Relaxed structures: Ba5Se4Te

Films of Ba5Se4Te with (100) faces were cut to different thicknesses. Each has the bulk's composition, and bare surfaces. Indices refer to the conventional cell of the ordered crystal (Immm). On the cubic axes of the simpler crystal in which Se and Te aren't told apart, (100) is of the type {110}. The in-plane lattice was held at the bulk's, and all atoms relaxed.

The (100) surface of Ba5Se4Te (Immm), 4.7 Å film, relaxed in HSE06:
20
Lattice="23.764 0 0 0 6.736 0 0 0 15.3389" pbc="T T F"
Te 11.882 0 2.912
Ba 11.882 3.368 3.418
Ba 9.039 0 4.803
Ba 14.725 0 4.803
Se 9.143 3.368 4.939
Se 14.621 3.368 4.939
Se 6.204 0 6.109
Se 17.56 0 6.109
Ba 6.29 3.368 6.174
Ba 17.474 3.368 6.174
Ba 5.592 0 9.165
Ba 18.172 0 9.165
Se 5.678 3.368 9.23
Se 18.086 3.368 9.23
Se 2.739 0 10.4
Se 21.025 0 10.4
Ba 2.843 3.368 10.536
Ba 20.921 3.368 10.536
Ba 0 0 11.921
Te 0 3.368 12.427

The (100) surface of Ba5Se4Te (Immm), 4.7 Å film, relaxed in PBEsol:
20
Lattice="23.4444 0 0 0 6.6447 0 0 0 15.3389" pbc="T T F"
Te 11.722 0 3.107
Ba 11.722 3.322 3.57
Ba 9.061 0 5.182
Ba 14.383 0 5.182
Se 9.132 3.322 5.265
Se 14.313 3.322 5.265
Se 6.133 0 6.147
Se 17.311 0 6.147
Ba 6.194 3.322 6.173
Ba 17.251 3.322 6.173
Ba 5.528 0 9.166
Ba 17.916 0 9.166
Se 5.589 3.322 9.192
Se 17.856 3.322 9.192
Se 2.59 0 10.074
Se 20.854 0 10.074
Ba 2.661 3.322 10.157
Ba 20.783 3.322 10.157
Ba 0 0 11.769
Te 0 3.322 12.232

The (100) surface of Ba5Se4Te (Immm), 4.7 Å film, relaxed in r2SCAN:
20
Lattice="23.8096 0 0 0 6.7483 0 0 0 15.3389" pbc="T T F"
Te 11.905 0 2.897
Ba 11.905 3.374 3.399
Ba 9.07 0 4.825
Ba 14.739 0 4.825
Se 9.171 3.374 4.957
Se 14.638 3.374 4.957
Se 6.216 0 6.111
Se 17.593 0 6.111
Ba 6.29 3.374 6.161
Ba 17.52 3.374 6.161
Ba 5.615 0 9.178
Ba 18.195 0 9.178
Se 5.689 3.374 9.228
Se 18.121 3.374 9.228
Se 2.734 0 10.382
Se 21.076 0 10.382
Ba 2.834 3.374 10.514
Ba 20.975 3.374 10.514
Ba 0 0 11.94
Te 0 3.374 12.442

The (100) surface of Ba5Se4Te (Immm), 7.0 Å film, relaxed in HSE06:
30
Lattice="23.764 0 0 0 6.736 0 0 0 17.6779" pbc="T T F"
Te 11.882 0 6.299
Se 2.4 0 6.561
Se 7.11 0 6.585
Se 16.654 0 6.585
Se 21.363 0 6.561
Ba 2.493 3.368 6.567
Ba 7.154 3.368 6.646
Ba 11.882 3.368 6.639
Ba 16.61 3.368 6.646
Ba 21.271 3.368 6.567
Ba 0 0 8.839
Ba 4.731 0 8.839
Ba 9.402 0 8.839
Ba 14.362 0 8.839
Ba 19.033 0 8.839
Te 0 3.368 8.839
Se 4.795 3.368 8.839
Se 9.505 3.368 8.839
Se 14.259 3.368 8.839
Se 18.969 3.368 8.839
Ba 7.154 3.368 11.032
Ba 11.882 3.368 11.039
Ba 16.61 3.368 11.032
Se 2.4 0 11.117
Se 7.11 0 11.093
Se 16.654 0 11.093
Se 21.363 0 11.117
Ba 2.493 3.368 11.11
Ba 21.271 3.368 11.11
Te 11.882 0 11.379

The (100) surface of Ba5Se4Te (Immm), 7.0 Å film, relaxed in PBEsol:
30
Lattice="23.4444 0 0 0 6.6447 0 0 0 17.6779" pbc="T T F"
Te 11.722 0 6.328
Se 2.365 0 6.595
Se 7.017 0 6.616
Se 16.428 0 6.616
Se 21.08 0 6.595
Ba 2.461 3.322 6.587
Ba 20.983 3.322 6.587
Ba 7.06 3.322 6.663
Ba 11.722 3.322 6.661
Ba 16.385 3.322 6.663
Ba 0 0 8.839
Ba 4.67 0 8.839
Ba 9.285 0 8.839
Ba 14.159 0 8.839
Ba 18.775 0 8.839
Te 0 3.322 8.839
Se 4.732 3.322 8.839
Se 9.379 3.322 8.839
Se 14.065 3.322 8.839
Se 18.712 3.322 8.839
Ba 7.06 3.322 11.015
Ba 11.722 3.322 11.017
Ba 16.385 3.322 11.015
Se 2.365 0 11.083
Se 7.017 0 11.062
Se 16.428 0 11.062
Se 21.08 0 11.083
Ba 2.461 3.322 11.091
Ba 20.983 3.322 11.091
Te 11.722 0 11.35

The (100) surface of Ba5Se4Te (Immm), 7.0 Å film, relaxed in r2SCAN:
30
Lattice="23.8096 0 0 0 6.7483 0 0 0 17.6779" pbc="T T F"
Te 11.905 0 6.293
Se 2.405 0 6.558
Se 7.123 0 6.583
Se 16.687 0 6.583
Se 21.404 0 6.558
Ba 2.5 3.374 6.556
Ba 7.168 3.374 6.635
Ba 11.905 3.374 6.63
Ba 16.642 3.374 6.635
Ba 21.31 3.374 6.556
Ba 0 0 8.839
Ba 4.74 0 8.839
Ba 9.421 0 8.839
Ba 14.388 0 8.839
Ba 19.069 0 8.839
Te 0 3.374 8.839
Se 4.805 3.374 8.839
Se 9.523 3.374 8.839
Se 14.286 3.374 8.839
Se 19.005 3.374 8.839
Ba 7.168 3.374 11.043
Ba 11.905 3.374 11.048
Ba 16.642 3.374 11.043
Se 2.405 0 11.119
Se 7.123 0 11.095
Se 16.687 0 11.095
Se 21.404 0 11.119
Ba 2.5 3.374 11.122
Ba 21.31 3.374 11.122
Te 11.905 0 11.385

The (100) surface of Ba5Se4Te (Immm), 9.4 Å film, relaxed in HSE06:
40
Lattice="23.764 0 0 0 6.736 0 0 0 20.0168" pbc="T T F"
Te 11.882 0 6.296
Se 2.409 0 6.553
Se 7.075 0 6.602
Se 16.689 0 6.602
Se 21.355 0 6.553
Ba 2.508 3.368 6.554
Ba 21.256 3.368 6.554
Ba 7.156 3.368 6.674
Ba 11.882 3.368 6.715
Ba 16.608 3.368 6.674
Ba 0 0 8.622
Ba 4.727 0 8.713
Ba 9.403 0 8.699
Ba 14.361 0 8.699
Ba 19.037 0 8.713
Se 4.771 3.368 8.731
Se 18.993 3.368 8.731
Te 0 3.368 8.752
Se 9.486 3.368 8.769
Se 14.278 3.368 8.769
Se 2.396 0 11.248
Se 21.368 0 11.248
Se 7.111 0 11.286
Te 11.882 0 11.265
Se 16.653 0 11.286
Ba 2.479 3.368 11.318
Ba 7.155 3.368 11.303
Ba 16.609 3.368 11.303
Ba 21.285 3.368 11.318
Ba 11.882 3.368 11.395
Ba 0 0 13.301
Ba 4.726 0 13.342
Ba 19.038 0 13.342
Se 4.807 3.368 13.415
Se 18.957 3.368 13.415
Ba 9.374 0 13.462
Ba 14.39 0 13.462
Se 9.473 3.368 13.464
Se 14.291 3.368 13.464
Te 0 3.368 13.721

The (100) surface of Ba5Se4Te (Immm), 9.4 Å film, relaxed in PBEsol:
40
Lattice="23.4444 0 0 0 6.6447 0 0 0 20.0168" pbc="T T F"
Te 11.722 0 6.359
Se 2.374 0 6.615
Se 21.07 0 6.615
Ba 2.478 3.322 6.581
Ba 20.966 3.322 6.581
Se 6.981 0 6.653
Se 16.464 0 6.653
Ba 7.064 3.322 6.7
Ba 11.722 3.322 6.743
Ba 16.38 3.322 6.7
Ba 0 0 8.67
Ba 9.277 0 8.739
Ba 14.167 0 8.739
Se 4.711 3.322 8.749
Se 18.734 3.322 8.749
Ba 4.666 0 8.753
Ba 18.778 0 8.753
Te 0 3.322 8.761
Se 9.363 3.322 8.788
Se 14.082 3.322 8.788
Se 2.359 0 11.229
Se 21.085 0 11.229
Se 7.012 0 11.268
Te 11.722 0 11.256
Se 16.433 0 11.268
Ba 2.445 3.322 11.278
Ba 7.056 3.322 11.264
Ba 11.722 3.322 11.347
Ba 16.388 3.322 11.264
Ba 21 3.322 11.278
Ba 0 0 13.274
Ba 4.658 0 13.317
Ba 18.787 0 13.317
Ba 9.244 0 13.435
Ba 14.2 0 13.435
Se 4.742 3.322 13.363
Se 9.348 3.322 13.402
Se 14.097 3.322 13.402
Se 18.703 3.322 13.363
Te 0 3.322 13.658

The (100) surface of Ba5Se4Te (Immm), 9.4 Å film, relaxed in r2SCAN:
40
Lattice="23.8096 0 0 0 6.7483 0 0 0 20.0168" pbc="T T F"
Te 11.905 0 6.288
Ba 2.516 3.374 6.543
Ba 21.294 3.374 6.543
Se 2.414 0 6.556
Se 7.086 0 6.6
Se 16.723 0 6.6
Se 21.396 0 6.556
Ba 7.17 3.374 6.661
Ba 11.905 3.374 6.7
Ba 16.64 3.374 6.661
Ba 0 0 8.635
Ba 4.737 0 8.723
Ba 9.42 0 8.703
Ba 14.39 0 8.703
Ba 19.073 0 8.723
Se 4.783 3.374 8.736
Se 19.027 3.374 8.736
Te 0 3.374 8.751
Se 9.506 3.374 8.769
Se 14.304 3.374 8.769
Se 2.399 0 11.248
Se 21.411 0 11.248
Se 7.122 0 11.28
Te 11.905 0 11.265
Se 16.687 0 11.28
Ba 2.485 3.374 11.314
Ba 7.168 3.374 11.294
Ba 16.642 3.374 11.294
Ba 21.324 3.374 11.314
Ba 11.905 3.374 11.382
Ba 0 0 13.317
Ba 4.735 0 13.356
Ba 19.075 0 13.356
Se 4.818 3.374 13.417
Se 18.991 3.374 13.417
Ba 9.389 0 13.473
Ba 14.42 0 13.473
Se 9.491 3.374 13.461
Se 14.318 3.374 13.461
Te 0 3.374 13.729
